Relaxed structures: BaMgF4

In BaMgF4, every Ba atom was replaced by Ca or Pb. Each began in the structure of BaMgF4, and the atoms and the lattice relaxed within its symmetry.

BaMgF4 (Cmcm), relaxed in r2SCAN (VASP):
{"group": "Cmcm", "cell": {"a": 4.141, "b": 14.224, "c": 5.743}, "sites": [["Ba", "4c", 0, 0.3566, 0.75], ["F", "4a", 0, 0, 0], ["F", "4c", 0, 0.4157, 0.25], ["F", "8f", 0, 0.1869, 0.5118], ["Mg", "4c", 0, 0.0913, 0.75]]}

BaMgF4 (Cmcm), relaxed in PBEsol (GPAW):
{"group": "Cmcm", "cell": {"a": 4.154, "b": 14.318, "c": 5.736}, "sites": [["Ba", "4c", 0, 0.3546, 0.75], ["F", "4a", 0, 0, 0], ["F", "4c", 0, 0.4139, 0.25], ["F", "8f", 0, 0.1874, 0.5095], ["Mg", "4c", 0, 0.0916, 0.75]]}

BaMgF4 (Cmcm), relaxed in vdW-DF2 (SIESTA):
{"group": "Cmcm", "cell": {"a": 4.268, "b": 14.493, "c": 5.88}, "sites": [["Ba", "4c", 0, 0.3578, 0.75], ["F", "4a", 0, 0, 0], ["F", "4c", 0, 0.4179, 0.25], ["F", "8f", 0, 0.187, 0.5103], ["Mg", "4c", 0, 0.092, 0.75]]}

CaMgF4 (Cmcm), unstable to distortion according to a learned potential, relaxed in r2SCAN (VASP) (doubtful):
{"group": "Cmcm", "cell": {"a": 3.878, "b": 14.866, "c": 5.367}, "sites": [["Ca", "4c", 0, 0.318, 0.75], ["F", "4a", 0, 0, 0], ["F", "4c", 0, 0.3897, 0.25], ["F", "8f", 0, 0.188, 0.0063], ["Mg", "4c", 0, 0.0886, 0.75]]}

CaMgF4 (Cmcm), unstable to distortion according to a learned potential, relaxed in PBEsol (GPAW):
{"group": "Cmcm", "cell": {"a": 3.865, "b": 15.118, "c": 5.389}, "sites": [["Ca", "4c", 0, 0.3129, 0.75], ["F", "4a", 0, 0, 0], ["F", "4c", 0, 0.387, 0.25], ["F", "8f", 0, 0.1884, 0.0082], ["Mg", "4c", 0, 0.0876, 0.75]]}

CaMgF4 (Cmcm), unstable to distortion according to a learned potential, relaxed in vdW-DF2 (SIESTA):
{"group": "Cmcm", "cell": {"a": 3.945, "b": 15.323, "c": 5.508}, "sites": [["Ca", "4c", 0, 0.3158, 0.75], ["F", "4a", 0, 0, 0], ["F", "4c", 0, 0.3896, 0.25], ["F", "8f", 0, 0.1878, 0.0073], ["Mg", "4c", 0, 0.0871, 0.75]]}

PbMgF4 (Cmcm), unstable to distortion according to a learned potential, relaxed in PBEsol (GPAW):
{"group": "Cmcm", "cell": {"a": 4.05, "b": 14.533, "c": 5.55}, "sites": [["F", "4a", 0, 0, 0], ["F", "4c", 0, 0.3962, 0.25], ["F", "8f", 0, 0.1924, 0.5059], ["Mg", "4c", 0, 0.0897, 0.75], ["Pb", "4c", 0, 0.3362, 0.75]]}

PbMgF4 (Cmcm), unstable to distortion according to a learned potential, relaxed in vdW-DF2 (SIESTA):
{"group": "Cmcm", "cell": {"a": 4.162, "b": 14.765, "c": 5.729}, "sites": [["F", "4a", 0, 0, 0], ["F", "4c", 0, 0.4022, 0.25], ["F", "8f", 0, 0.1897, 0.5071], ["Mg", "4c", 0, 0.089, 0.75], ["Pb", "4c", 0, 0.3412, 0.75]]}

PbMgF4 (Cmcm), held on the lattice of BaMgF4, relaxed in r2SCAN (VASP):
{"group": "Cmcm", "cell": {"a": 4.14, "b": 14.22, "c": 5.745}, "sites": [["F", "4a", 0, 0, 0], ["F", "4c", 0, 0.3995, 0.25], ["F", "8f", 0, 0.1914, 0.5101], ["Mg", "4c", 0, 0.0885, 0.75], ["Pb", "4c", 0, 0.3362, 0.75]]}

PbMgF4 (Cmcm), held on the lattice of BaMgF4, relaxed in PBEsol (GPAW):
{"group": "Cmcm", "cell": {"a": 4.154, "b": 14.313, "c": 5.737}, "sites": [["F", "4a", 0, 0, 0], ["F", "4c", 0, 0.397, 0.25], ["F", "8f", 0, 0.1921, 0.5077], ["Mg", "4c", 0, 0.0884, 0.75], ["Pb", "4c", 0, 0.333, 0.75]]}

PbMgF4 (Cmcm), held on the lattice of BaMgF4, relaxed in vdW-DF2 (SIESTA):
{"group": "Cmcm", "cell": {"a": 4.268, "b": 14.494, "c": 5.88}, "sites": [["F", "4a", 0, 0, 0], ["F", "4c", 0, 0.4034, 0.25], ["F", "8f", 0, 0.1899, 0.508], ["Mg", "4c", 0, 0.0886, 0.75], ["Pb", "4c", 0, 0.3398, 0.75]]}
